Relaxed structures: Mg4Al3GaAs4O4

In Mg4Al3GaAs4O4, every Mg atom was replaced by Ca, Zn or Cd. Each began in the structure of Mg4Al3GaAs4O4, and the atoms and the lattice relaxed within its symmetry.

Mg4Al3GaAs4O4 (P1), relaxed in LDA (CP2K):
16
Lattice="6.227 0 -0.0043 0 7.0559 0.0231 -0.004 0.0194 5.9506" pbc="T T T"
Al 3.367 2.43 0.324
Al 0.266 4.644 0.323
O 2.61 0.82 0.663
O 5.728 6.25 0.665
As 5.718 2.426 0.852
As 2.612 4.647 0.888
Mg 2.311 0.559 2.684
Mg 5.452 6.511 2.7
Ga 5.913 2.462 3.243
Al 2.852 4.662 3.293
O 0.524 0.727 3.642
O 3.623 6.264 3.643
As 3.589 2.442 3.869
As 0.509 4.616 3.874
Mg 0.799 0.569 5.654
Mg 3.913 6.557 5.671

Ca4Al3GaAs4O4 (P1), relaxed in PBEsol (our DFT code):
16
Lattice="6.8041 0.0104 -0.012 0.01 6.9135 0.0437 -0.0114 0.0364 6.5086" pbc="T T T"
Al 3.768 2.551 0.339
Al 0.375 4.402 0.347
O 2.928 1.009 0.67
O 6.338 5.953 0.679
As 6.096 2.381 1.119
As 2.698 4.578 1.147
Ca 2.435 0.523 2.828
Ca 5.857 6.442 2.859
Ga 6.399 2.592 3.552
Al 3.041 4.403 3.6
O 0.489 0.917 3.923
O 3.884 5.94 3.953
As 4.103 2.365 4.397
As 0.717 4.546 4.406
Ca 0.947 0.577 6.09
Ca 4.359 6.469 6.108

Ca4Al3GaAs4O4 (P1), relaxed in HSE06 (our DFT code):
16
Lattice="6.8324 0.0042 -0.0098 0.0036 6.96 0.0406 -0.0093 0.0335 6.5572" pbc="T T T"
Al 3.791 2.544 0.338
Al 0.382 4.447 0.343
O 2.955 1.011 0.666
O 6.377 5.982 0.671
As 6.115 2.431 1.138
As 2.702 4.56 1.166
Ca 2.457 0.562 2.853
Ca 5.894 6.435 2.882
Ga 6.415 2.588 3.58
Al 3.041 4.447 3.62
O 0.476 0.928 3.941
O 3.88 5.974 3.968
As 4.115 2.42 4.442
As 0.723 4.539 4.452
Ca 0.94 0.616 6.133
Ca 4.359 6.465 6.155

Zn4Al3GaAs4O4 (P1), relaxed in PBEsol (our DFT code) (doubtful: two programs disagree under PBEsol):
16
Lattice="6.15 -0.002 -0.0006 -0.0023 7.1558 -0.0066 -0.0005 -0.0055 5.9238" pbc="T T T"
Al 3.323 2.359 0.281
Al 0.256 4.795 0.281
O 2.553 0.763 0.661
O 5.627 6.385 0.658
As 5.688 2.513 0.788
As 2.613 4.634 0.83
Zn 2.389 0.698 2.739
Zn 5.488 6.446 2.738
Ga 5.847 2.419 3.176
Al 2.831 4.794 3.232
O 0.54 0.719 3.622
O 3.605 6.385 3.623
As 3.519 2.517 3.797
As 0.477 4.631 3.801
Zn 0.675 0.69 5.669
Zn 3.747 6.445 5.697

Zn4Al3GaAs4O4 (P1), relaxed in HSE06 (our DFT code):
16
Lattice="6.2118 -0.0036 0.0002 -0.0042 7.1517 -0.0078 0.0002 -0.0064 5.973" pbc="T T T"
Al 3.368 2.368 0.265
Al 0.268 4.781 0.265
O 2.588 0.795 0.659
O 5.691 6.345 0.658
As 5.722 2.52 0.807
As 2.615 4.618 0.845
Zn 2.413 0.705 2.773
Zn 5.543 6.436 2.772
Ga 5.902 2.427 3.198
Al 2.845 4.779 3.243
O 0.539 0.746 3.649
O 3.63 6.346 3.647
As 3.575 2.524 3.834
As 0.501 4.624 3.839
Zn 0.68 0.699 5.725
Zn 3.781 6.427 5.756

Cd4Al3GaAs4O4 (P1), relaxed in PBEsol (our DFT code):
16
Lattice="6.5704 0.0037 -0.0056 0.0041 7.2062 0.0029 -0.0053 0.0023 6.327" pbc="T T T"
Al 3.605 2.467 0.255
Al 0.321 4.74 0.256
O 2.789 0.931 0.641
O 6.071 6.277 0.64
As 5.93 2.616 0.979
As 2.637 4.586 1.007
Cd 2.581 0.825 2.905
Cd 5.887 6.393 2.907
Ga 6.218 2.535 3.379
Al 2.974 4.744 3.41
O 0.513 0.889 3.808
O 3.79 6.277 3.806
As 3.923 2.62 4.171
As 0.661 4.593 4.179
Cd 0.689 0.816 6.049
Cd 3.971 6.384 6.071

Cd4Al3GaAs4O4 (P1), relaxed in HSE06 (our DFT code):
16
Lattice="6.6088 0.0012 -0.0039 0.0013 7.2379 -0.0006 -0.0036 -0.0008 6.3513" pbc="T T T"
Al 3.636 2.481 0.248
Al 0.334 4.757 0.249
O 2.823 0.957 0.64
O 6.123 6.277 0.64
As 5.96 2.639 0.979
As 2.649 4.591 1.009
Cd 2.592 0.83 2.925
Cd 5.917 6.414 2.926
Ga 6.244 2.545 3.389
Al 2.977 4.758 3.416
O 0.503 0.912 3.821
O 3.794 6.277 3.818
As 3.943 2.642 4.185
As 0.665 4.604 4.192
Cd 0.697 0.824 6.079
Cd 3.998 6.4 6.102

Cd4Al3GaAs4O4 (P1), relaxed in LDA (CP2K):
16
Lattice="6.5201 0.003 -0.0048 0.0033 7.1643 0.0027 -0.0045 0.0022 6.2839" pbc="T T T"
Al 3.584 2.449 0.251
Al 0.323 4.713 0.252
O 2.778 0.925 0.635
O 6.032 6.235 0.636
As 5.886 2.607 0.968
As 2.617 4.546 1.002
Cd 2.562 0.823 2.889
Cd 5.841 6.355 2.89
Ga 6.162 2.529 3.353
Al 2.945 4.717 3.383
O 0.504 0.888 3.782
O 3.753 6.236 3.779
As 3.885 2.613 4.145
As 0.657 4.568 4.154
Cd 0.687 0.812 6.012
Cd 3.94 6.337 6.033

Cd4Al3GaAs4O4 (P1), held on the lattice of Mg4Al3GaAs4O4, relaxed in r2SCAN (our DFT code):
16
Lattice="6.2559 0 -0.0034 0 7.1179 0.0105 -0.0032 0.0088 5.996" pbc="T T T"
Al 3.576 2.451 0.276
Al 0.455 4.668 0.287
O 2.859 0.896 0.647
O 5.983 6.219 0.649
As 5.842 2.555 0.901
As 2.718 4.56 0.927
Cd 2.241 0.762 2.714
Cd 5.377 6.362 2.721
Ga 5.773 2.511 3.238
Al 2.684 4.676 3.27
O 0.281 0.851 3.645
O 3.399 6.23 3.648
As 3.531 2.563 3.928
As 0.429 4.566 3.937
Cd 0.876 0.755 5.707
Cd 4.001 6.38 5.718

Cd4Al3GaAs4O4 (P1), held on the lattice of Mg4Al3GaAs4O4, relaxed in PBEsol (our DFT code):
16
Lattice="6.2481 0.0009 -0.0055 0.001 7.123 0.0142 -0.0052 0.0119 5.968" pbc="T T T"
Al 3.582 2.419 0.291
Al 0.465 4.704 0.308
O 2.873 0.846 0.64
O 5.992 6.273 0.644
As 5.86 2.572 0.891
As 2.74 4.546 0.923
Cd 2.215 0.804 2.691
Cd 5.356 6.33 2.705
Ga 5.747 2.485 3.23
Al 2.672 4.717 3.271
O 0.26 0.813 3.624
O 3.379 6.29 3.626
As 3.499 2.586 3.909
As 0.408 4.549 3.924
Cd 0.894 0.79 5.669
Cd 4.014 6.351 5.683

Cd4Al3GaAs4O4 (P1), held on the lattice of Mg4Al3GaAs4O4, relaxed in HSE06 (our DFT code):
16
Lattice="6.258 -0.0027 -0.0023 -0.0031 7.1256 0.0058 -0.0022 0.0049 5.9815" pbc="T T T"
Al 3.484 2.449 0.277
Al 0.36 4.678 0.282
O 2.757 0.896 0.615
O 5.88 6.223 0.616
As 5.745 2.572 0.898
As 2.615 4.545 0.931
Cd 2.358 0.77 2.731
Cd 5.493 6.348 2.735
Ga 5.867 2.51 3.229
Al 2.775 4.677 3.261
O 0.384 0.858 3.604
O 3.503 6.227 3.608
As 3.626 2.577 3.924
As 0.527 4.559 3.933
Cd 0.764 0.771 5.711
Cd 3.886 6.358 5.727
